Relaxed structures: MgLa2O4

Superlattices of MgLa2O4 and MgSc2O4 were built with (001) interfaces. Each has n planes of La and then n of Sc, and n was varied. Indices refer to the conventional cell of the ordered crystal (I4/mmm). Each stands free: its atoms and lattice relaxed, so the two kinds of layer share one in-plane lattice. The two pure crystals are given unstrained, in the same structure.

MgLaScO4 (I4mm), 1 + 1 superlattice, unstable to distortion according to a learned potential, relaxed in r2SCAN (VASP):
{"group": "I4mm", "cell": {"a": 3.809, "c": 11.834}, "sites": [["La", "2a", 0, 0, 0.3579], ["Mg", "2a", 0, 0, 0.0119], ["O", "2a", 0, 0, 0.1768], ["O", "2a", 0, 0, 0.8026], ["O", "4b", 0, 0.5, 0.0099], ["Sc", "2a", 0, 0, 0.631]]}

MgLaScO4 (I4mm), 1 + 1 superlattice, unstable to distortion according to a learned potential, relaxed in PBEsol (VASP):
{"group": "I4mm", "cell": {"a": 3.804, "c": 11.715}, "sites": [["La", "2a", 0, 0, 0.359], ["Mg", "2a", 0, 0, 0.0098], ["O", "2a", 0, 0, 0.1771], ["O", "2a", 0, 0, 0.8034], ["O", "4b", 0, 0.5, 0.0095], ["Sc", "2a", 0, 0, 0.6317]]}

MgLaScO4 (P4/nmm), 2 + 2 superlattice, unstable to distortion according to a learned potential, relaxed in PBEsol (VASP):
{"group": "P4/nmm", "origin": 2, "cell": {"a": 3.807, "c": 11.651}, "sites": [["La", "2c", 0.25, 0.25, 0.6214], ["Mg", "2c", 0.25, 0.25, 0.2253], ["O", "2c", 0.25, 0.25, 0.0535], ["O", "2c", 0.25, 0.25, 0.4222], ["O", "4f", 0.25, 0.75, 0.2282], ["Sc", "2c", 0.25, 0.25, 0.8922]]}
